Relaxed structures: In2GaAlAs4

One point defect at a time was put into In2GaAlAs4: In-on-As antisite (next to 4 In); As-on-In antisite (site 1 of 2); In vacancy (site 2 of 2). The perfect cell has 32 atoms. Its lattice was held, and the atoms relaxed.

In2GaAlAs4 (R3m), relaxed in r2SCAN (VASP):
{"group": "R3m", "cell": {"a": 4.166, "c": 40.878}, "sites": [["Al", "3a", 0, 0, 0.0603], ["As", "3a", 0, 0, 0.0001], ["As", "3a", 0, 0, 0.2549], ["As", "3a", 0, 0, 0.5003], ["As", "3a", 0, 0, 0.7451], ["Ga", "3a", 0, 0, 0.3147], ["In", "3a", 0, 0, 0.5646], ["In", "3a", 0, 0, 0.8099]]}

A neutral In-on-As antisite (next to 4 In) in In2GaAlAs4 (R3m), 32-atom cell, spin-polarized, relaxed in r2SCAN (VASP):
{"group": "R3m", "cell": {"a": 8.332, "c": 40.878}, "sites": [["Al", "3a", 0, 0, 0.5592], ["Al", "9b", 0.1673, 0.3347, 0.893], ["As", "3a", 0, 0, 0.2451], ["As", "3a", 0, 0, 0.5005], ["As", "3a", 0, 0, 0.755], ["As", "9b", 0.0023, 0.5011, 0.2431], ["As", "9b", 0.167, 0.334, 0.8332], ["As", "9b", 0.1672, 0.3345, 0.3338], ["As", "9b", 0.1688, 0.3376, 0.0897], ["Ga", "3a", 0, 0, 0.8149], ["Ga", "9b", 0.1685, 0.3369, 0.1488], ["In", "3a", 0, 0, 0.0046], ["In", "3a", 0, 0, 0.0695], ["In", "3a", 0, 0, 0.3099], ["In", "9b", 0.0002, 0.5001, 0.0652], ["In", "9b", 0.0062, 0.5031, 0.3069]]}

A neutral In-on-As antisite (next to 4 In) in In2GaAlAs4 (R3m), 32-atom cell, spin-polarized, relaxed in PBEsol (GPAW):
{"group": "R3m", "cell": {"a": 8.325, "c": 40.77}, "sites": [["Al", "3a", 0, 0, 0.9403], ["Al", "9b", 0.0017, 0.5008, 0.9401], ["As", "3a", 0, 0, 0.2546], ["As", "3a", 0, 0, 0.7454], ["As", "3a", 0, 0, 0.9995], ["As", "9b", 0.0007, 0.5003, 0.0002], ["As", "9b", 0.0015, 0.5007, 0.4998], ["As", "9b", 0.005, 0.5025, 0.7442], ["As", "9b", 0.1675, 0.335, 0.5899], ["Ga", "3a", 0, 0, 0.685], ["Ga", "9b", 0.0033, 0.5017, 0.6844], ["In", "3a", 0, 0, 0.1899], ["In", "3a", 0, 0, 0.4302], ["In", "3a", 0, 0, 0.4953], ["In", "9b", 0.0004, 0.5002, 0.4352], ["In", "9b", 0.169, 0.3379, 0.5261]]}

A neutral As-on-In antisite (site 1 of 2) in In2GaAlAs4 (R3m), 32-atom cell, spin-polarized, relaxed in r2SCAN (VASP):
{"group": "R3m", "cell": {"a": 8.332, "c": 40.878}, "sites": [["Al", "3a", 0, 0, 0.5599], ["Al", "9b", 0.1668, 0.3335, 0.8938], ["As", "3a", 0, 0, 0.0657], ["As", "3a", 0, 0, 0.2453], ["As", "3a", 0, 0, 0.4999], ["As", "3a", 0, 0, 0.7554], ["As", "3a", 0, 0, 0.9994], ["As", "9b", 0.0011, 0.5005, 0.2445], ["As", "9b", 0.0036, 0.5018, 0.7554], ["As", "9b", 0.1668, 0.3335, 0.8337], ["As", "9b", 0.1674, 0.3347, 0.3334], ["Ga", "3a", 0, 0, 0.8153], ["Ga", "9b", 0.0005, 0.5002, 0.8154], ["In", "3a", 0, 0, 0.3102], ["In", "9b", 0.1675, 0.3351, 0.6425], ["In", "9b", 0.1679, 0.3359, 0.3976]]}

A neutral As-on-In antisite (site 1 of 2) in In2GaAlAs4 (R3m), 32-atom cell, spin-polarized, relaxed in PBEsol (GPAW):
{"group": "R3m", "cell": {"a": 8.325, "c": 40.77}, "sites": [["Al", "3a", 0, 0, 0.9398], ["Al", "9b", 0, 0.5, 0.9395], ["As", "3a", 0, 0, 0.0003], ["As", "3a", 0, 0, 0.2547], ["As", "3a", 0, 0, 0.4346], ["As", "3a", 0, 0, 0.4994], ["As", "3a", 0, 0, 0.745], ["As", "9b", 0, 0.5, 0.9999], ["As", "9b", 0.0006, 0.5003, 0.5001], ["As", "9b", 0.1668, 0.3336, 0.5884], ["As", "9b", 0.168, 0.336, 0.0786], ["Ga", "3a", 0, 0, 0.6845], ["Ga", "9b", 0.167, 0.3341, 0.0178], ["In", "3a", 0, 0, 0.1901], ["In", "9b", 0.0015, 0.5008, 0.1904], ["In", "9b", 0.0027, 0.5013, 0.436]]}

A neutral In vacancy (site 2 of 2) in In2GaAlAs4 (R3m), 32-atom cell, relaxed in r2SCAN (VASP):
{"group": "R3m", "cell": {"a": 8.332, "c": 40.878}, "sites": [["Al", "3a", 0, 0, 0.0614], ["Al", "9b", 0.1679, 0.3358, 0.3952], ["As", "3a", 0, 0, 0.0008], ["As", "3a", 0, 0, 0.2535], ["As", "3a", 0, 0, 0.5005], ["As", "3a", 0, 0, 0.7458], ["As", "9b", 0.042, 0.521, 0.4977], ["As", "9b", 0.1667, 0.3334, 0.0795], ["As", "9b", 0.1669, 0.3338, 0.334], ["As", "9b", 0.168, 0.336, 0.5883], ["Ga", "3a", 0, 0, 0.3144], ["Ga", "9b", 0.167, 0.334, 0.6484], ["In", "3a", 0, 0, 0.5647], ["In", "9b", 0.0019, 0.501, 0.5616], ["In", "9b", 0.0092, 0.5046, 0.8118]]}

A neutral In vacancy (site 2 of 2) in In2GaAlAs4 (R3m), 32-atom cell, relaxed in PBEsol (GPAW):
{"group": "R3m", "cell": {"a": 8.325, "c": 40.77}, "sites": [["Al", "3a", 0, 0, 0.9382], ["Al", "9b", 0.0058, 0.5029, 0.9375], ["As", "3a", 0, 0, 0.2507], ["As", "3a", 0, 0, 0.4999], ["As", "3a", 0, 0, 0.7474], ["As", "3a", 0, 0, 0.9991], ["As", "9b", 0.0003, 0.5001, 0.9991], ["As", "9b", 0.0005, 0.5003, 0.2534], ["As", "9b", 0.0034, 0.5017, 0.7456], ["As", "9b", 0.1928, 0.3856, 0.8366], ["Ga", "3a", 0, 0, 0.6858], ["Ga", "9b", 0.0004, 0.5002, 0.6849], ["In", "3a", 0, 0, 0.4357], ["In", "9b", 0.1678, 0.3356, 0.7727], ["In", "9b", 0.1729, 0.3457, 0.5212]]}
